Relaxed structures: ScTaO4

In ScTaO4, one Sc atom in 8 was replaced by In or Te. All runs used one cell of 48 atoms, in which the atoms and the lattice relaxed.

In substituting for Sc in ScTaO4 (P2/c), 1 in 8, relaxed in HSE06:
{"group": "C2", "cell": {"a": 13.864, "b": 11.4, "c": 9.613, "beta": 132.46}, "sites": [["In", "2a", 0, 0.463, 0], ["O", "4c", 0.0767, 0.8164, 0.6938], ["O", "4c", 0.0772, 0.8169, 0.1951], ["O", "4c", 0.0778, 0.3162, 0.6948], ["O", "4c", 0.0796, 0.314, 0.1993], ["O", "4c", 0.092, 0.0711, 0.7342], ["O", "4c", 0.0921, 0.5714, 0.7337], ["O", "4c", 0.0921, 0.0708, 0.2342], ["O", "4c", 0.0937, 0.574, 0.2361], ["O", "4c", 0.1573, 0.1783, 0.5162], ["O", "4c", 0.1574, 0.1789, 0.0158], ["O", "4c", 0.1577, 0.6786, 0.5159], ["O", "4c", 0.1577, 0.6791, 0.0152], ["O", "4c", 0.1725, 0.4338, 0.5548], ["O", "4c", 0.1725, 0.934, 0.0559], ["O", "4c", 0.173, 0.9339, 0.5555], ["O", "4c", 0.1761, 0.4328, 0.0562], ["Sc", "2a", 0, 0.9627, 0], ["Sc", "2b", 0, 0.4625, 0.5], ["Sc", "2b", 0, 0.9627, 0.5], ["Sc", "4c", 0.2489, 0.7868, 0.7489], ["Sc", "4c", 0.2495, 0.7871, 0.2499], ["Ta", "4c", 0, 0.7136, 0.25], ["Ta", "4c", 0.0003, 0.2127, 0.7488], ["Ta", "4c", 0.249, 0.0367, 0.4984], ["Ta", "4c", 0.2496, 0.0375, 0.0011]]}

In substituting for Sc in ScTaO4 (P2/c), 1 in 8, relaxed in PBEsol:
{"group": "C2", "cell": {"a": 13.845, "b": 11.374, "c": 9.608, "beta": 132.54}, "sites": [["In", "2a", 0, 0.4631, 0], ["O", "4c", 0.0771, 0.8175, 0.6939], ["O", "4c", 0.0777, 0.8183, 0.1955], ["O", "4c", 0.0785, 0.3173, 0.6952], ["O", "4c", 0.0808, 0.3147, 0.2007], ["O", "4c", 0.0919, 0.0713, 0.7335], ["O", "4c", 0.092, 0.5718, 0.7328], ["O", "4c", 0.092, 0.0711, 0.2335], ["O", "4c", 0.0939, 0.5748, 0.2357], ["O", "4c", 0.1572, 0.1779, 0.5171], ["O", "4c", 0.1573, 0.1788, 0.0165], ["O", "4c", 0.1577, 0.6783, 0.5164], ["O", "4c", 0.1578, 0.6788, 0.016], ["O", "4c", 0.172, 0.4327, 0.5544], ["O", "4c", 0.172, 0.933, 0.0556], ["O", "4c", 0.1725, 0.9328, 0.5553], ["O", "4c", 0.1762, 0.4315, 0.056], ["Sc", "2a", 0, 0.9635, 0], ["Sc", "2b", 0, 0.4632, 0.5], ["Sc", "2b", 0, 0.9635, 0.5], ["Sc", "4c", 0.2484, 0.7857, 0.7484], ["Sc", "4c", 0.2494, 0.7865, 0.25], ["Ta", "4c", 0, 0.7143, 0.7503], ["Ta", "4c", 0.0004, 0.2133, 0.7486], ["Ta", "4c", 0.2489, 0.036, 0.4982], ["Ta", "4c", 0.2495, 0.037, 0.0014]]}

In substituting for Sc in ScTaO4 (P2/c), 1 in 8, relaxed in r2SCAN:
{"group": "C2", "cell": {"a": 13.878, "b": 11.406, "c": 9.625, "beta": 132.5}, "sites": [["In", "2a", 0, 0.4632, 0], ["O", "4c", 0.077, 0.817, 0.6944], ["O", "4c", 0.0775, 0.8177, 0.1957], ["O", "4c", 0.0781, 0.3168, 0.6954], ["O", "4c", 0.08, 0.3147, 0.2], ["O", "4c", 0.0923, 0.0713, 0.734], ["O", "4c", 0.0925, 0.5717, 0.7335], ["O", "4c", 0.0925, 0.0711, 0.234], ["O", "4c", 0.094, 0.5744, 0.236], ["O", "4c", 0.1569, 0.1781, 0.5164], ["O", "4c", 0.157, 0.1787, 0.016], ["O", "4c", 0.1574, 0.6783, 0.516], ["O", "4c", 0.1574, 0.6788, 0.0155], ["O", "4c", 0.1722, 0.9333, 0.0553], ["O", "4c", 0.1722, 0.4331, 0.5542], ["O", "4c", 0.1727, 0.9332, 0.555], ["O", "4c", 0.1758, 0.4321, 0.0556], ["Sc", "2a", 0, 0.9636, 0], ["Sc", "2b", 0, 0.4633, 0.5], ["Sc", "2b", 0, 0.9635, 0.5], ["Sc", "4c", 0.2486, 0.7858, 0.7487], ["Sc", "4c", 0.2495, 0.7864, 0.2499], ["Ta", "4c", 0, 0.7142, 0.2498], ["Ta", "4c", 0.0003, 0.2134, 0.7488], ["Ta", "4c", 0.2491, 0.0361, 0.4984], ["Ta", "4c", 0.2495, 0.0368, 0.0011]]}

In substituting for Sc in ScTaO4 (P2/c), 1 in 8, relaxed in r2SCAN+D3(BJ)-ATM:
{"group": "C2", "cell": {"a": 13.855, "b": 11.378, "c": 9.612, "beta": 132.51}, "sites": [["In", "2a", 0, 0.4635, 0], ["O", "4c", 0.0772, 0.8175, 0.6946], ["O", "4c", 0.0777, 0.8182, 0.196], ["O", "4c", 0.0784, 0.3173, 0.6957], ["O", "4c", 0.0803, 0.3152, 0.2003], ["O", "4c", 0.0925, 0.0716, 0.7339], ["O", "4c", 0.0926, 0.572, 0.7334], ["O", "4c", 0.0926, 0.0714, 0.2339], ["O", "4c", 0.0942, 0.5747, 0.2359], ["O", "4c", 0.1567, 0.1778, 0.5165], ["O", "4c", 0.1568, 0.1784, 0.0161], ["O", "4c", 0.1572, 0.678, 0.5161], ["O", "4c", 0.1573, 0.6785, 0.0156], ["O", "4c", 0.172, 0.9329, 0.055], ["O", "4c", 0.172, 0.4327, 0.5539], ["O", "4c", 0.1725, 0.9328, 0.5547], ["O", "4c", 0.1756, 0.4316, 0.0553], ["Sc", "2a", 0, 0.9638, 0], ["Sc", "2b", 0, 0.4635, 0.5], ["Sc", "2b", 0, 0.9638, 0.5], ["Sc", "4c", 0.2486, 0.7856, 0.7487], ["Sc", "4c", 0.2495, 0.7861, 0.2499], ["Ta", "4c", 0, 0.7145, 0.2498], ["Ta", "4c", 0.0003, 0.2136, 0.7488], ["Ta", "4c", 0.2491, 0.0358, 0.4985], ["Ta", "4c", 0.2496, 0.0366, 0.0012]]}

Te substituting for Sc in ScTaO4 (P2/c), 1 in 8, spin-polarized, relaxed in HSE06:
{"group": "C2", "cell": {"a": 13.884, "b": 11.399, "c": 9.728, "beta": 132.36}, "sites": [["O", "4c", 0.0757, 0.8185, 0.6909], ["O", "4c", 0.0772, 0.3168, 0.6939], ["O", "4c", 0.0789, 0.8121, 0.1974], ["O", "4c", 0.0873, 0.0679, 0.2269], ["O", "4c", 0.0879, 0.309, 0.2159], ["O", "4c", 0.0924, 0.5723, 0.7319], ["O", "4c", 0.0942, 0.0713, 0.7372], ["O", "4c", 0.0987, 0.5688, 0.2602], ["O", "4c", 0.1528, 0.6804, 0.0066], ["O", "4c", 0.156, 0.1737, 0.5156], ["O", "4c", 0.1577, 0.1822, 0.0139], ["O", "4c", 0.1602, 0.679, 0.5235], ["O", "4c", 0.1704, 0.9328, 0.5497], ["O", "4c", 0.1733, 0.9336, 0.0566], ["O", "4c", 0.1754, 0.4306, 0.5632], ["O", "4c", 0.1781, 0.4406, 0.0608], ["Sc", "2a", 0, 0.9561, 0], ["Sc", "2b", 0, 0.4613, 0.5], ["Sc", "2b", 0, 0.9669, 0.5], ["Sc", "4c", 0.2487, 0.2901, 0.2492], ["Sc", "4c", 0.2495, 0.2827, 0.751], ["Ta", "4c", 0.001, 0.2125, 0.2542], ["Ta", "4c", 0.0031, 0.7143, 0.2612], ["Ta", "4c", 0.2422, 0.0327, 0.4836], ["Ta", "4c", 0.2483, 0.0418, 0.0049], ["Te", "2a", 0, 0.4886, 0]]}

Te substituting for Sc in ScTaO4 (P2/c), 1 in 8, spin-polarized, relaxed in PBEsol:
{"group": "C2", "cell": {"a": 13.848, "b": 11.35, "c": 9.71, "beta": 132.38}, "sites": [["O", "4c", 0.0761, 0.8194, 0.6914], ["O", "4c", 0.078, 0.3182, 0.6944], ["O", "4c", 0.0794, 0.815, 0.1976], ["O", "4c", 0.0869, 0.3133, 0.2133], ["O", "4c", 0.0878, 0.0698, 0.2265], ["O", "4c", 0.0921, 0.5722, 0.7317], ["O", "4c", 0.0944, 0.0718, 0.7365], ["O", "4c", 0.0997, 0.5715, 0.257], ["O", "4c", 0.1521, 0.6792, 0.0082], ["O", "4c", 0.1558, 0.1744, 0.5159], ["O", "4c", 0.1579, 0.1817, 0.0152], ["O", "4c", 0.1596, 0.6783, 0.523], ["O", "4c", 0.17, 0.9315, 0.5504], ["O", "4c", 0.173, 0.9321, 0.0566], ["O", "4c", 0.1744, 0.4299, 0.5614], ["O", "4c", 0.1785, 0.4366, 0.0606], ["Sc", "2a", 0, 0.9582, 0], ["Sc", "2b", 0, 0.4623, 0.5], ["Sc", "2b", 0, 0.9674, 0.5], ["Sc", "4c", 0.2492, 0.7877, 0.7486], ["Sc", "4c", 0.2497, 0.2819, 0.7507], ["Ta", "4c", 0.0004, 0.2133, 0.2535], ["Ta", "4c", 0.003, 0.7149, 0.2591], ["Ta", "4c", 0.2426, 0.0325, 0.485], ["Ta", "4c", 0.2485, 0.0407, 0.005], ["Te", "2a", 0, 0.4799, 0]]}

Te substituting for Sc in ScTaO4 (P2/c), 1 in 8, spin-polarized, relaxed in r2SCAN:
{"group": "C2", "cell": {"a": 13.899, "b": 11.403, "c": 9.738, "beta": 132.4}, "sites": [["O", "4c", 0.0759, 0.8192, 0.6914], ["O", "4c", 0.0776, 0.3175, 0.6945], ["O", "4c", 0.0793, 0.8131, 0.198], ["O", "4c", 0.0876, 0.0684, 0.2266], ["O", "4c", 0.0884, 0.3103, 0.2168], ["O", "4c", 0.0925, 0.5725, 0.7316], ["O", "4c", 0.0947, 0.0717, 0.7371], ["O", "4c", 0.0995, 0.5698, 0.2599], ["O", "4c", 0.1524, 0.6802, 0.0068], ["O", "4c", 0.1555, 0.1735, 0.5158], ["O", "4c", 0.1575, 0.182, 0.0143], ["O", "4c", 0.1599, 0.6787, 0.5237], ["O", "4c", 0.17, 0.9321, 0.5493], ["O", "4c", 0.1731, 0.9328, 0.0562], ["O", "4c", 0.175, 0.43, 0.5624], ["O", "4c", 0.1783, 0.4392, 0.0602], ["Sc", "2a", 0, 0.9569, 0], ["Sc", "2b", 0, 0.4621, 0.5], ["Sc", "2b", 0, 0.9679, 0.5], ["Sc", "4c", 0.2491, 0.2891, 0.2495], ["Sc", "4c", 0.2495, 0.2817, 0.751], ["Ta", "4c", 0.0009, 0.2131, 0.2542], ["Ta", "4c", 0.0032, 0.715, 0.2611], ["Ta", "4c", 0.2422, 0.0319, 0.4836], ["Ta", "4c", 0.2483, 0.0412, 0.0052], ["Te", "2a", 0, 0.4871, 0]]}

Te substituting for Sc in ScTaO4 (P2/c), 1 in 8, spin-polarized, relaxed in r2SCAN+D3(BJ)-ATM:
{"group": "C2", "cell": {"a": 13.875, "b": 11.368, "c": 9.726, "beta": 132.41}, "sites": [["O", "4c", 0.076, 0.8198, 0.6917], ["O", "4c", 0.0777, 0.3181, 0.6949], ["O", "4c", 0.0797, 0.8135, 0.1983], ["O", "4c", 0.0876, 0.0688, 0.2263], ["O", "4c", 0.0882, 0.3111, 0.2162], ["O", "4c", 0.0927, 0.5729, 0.7315], ["O", "4c", 0.0951, 0.0721, 0.7372], ["O", "4c", 0.0996, 0.5698, 0.26], ["O", "4c", 0.1522, 0.68, 0.0068], ["O", "4c", 0.1554, 0.1734, 0.5157], ["O", "4c", 0.1573, 0.1817, 0.0145], ["O", "4c", 0.1599, 0.6784, 0.5239], ["O", "4c", 0.1697, 0.9316, 0.549], ["O", "4c", 0.1729, 0.9323, 0.0558], ["O", "4c", 0.1748, 0.4295, 0.5623], ["O", "4c", 0.178, 0.4385, 0.0598], ["Sc", "2a", 0, 0.9571, 0], ["Sc", "2b", 0, 0.4624, 0.5], ["Sc", "2b", 0, 0.9683, 0.5], ["Sc", "4c", 0.2493, 0.2813, 0.7509], ["Sc", "4c", 0.2494, 0.2888, 0.2495], ["Ta", "4c", 0.0009, 0.2135, 0.2539], ["Ta", "4c", 0.0034, 0.7153, 0.2612], ["Ta", "4c", 0.2422, 0.0316, 0.4836], ["Ta", "4c", 0.2484, 0.0408, 0.0053], ["Te", "2a", 0, 0.4869, 0]]}
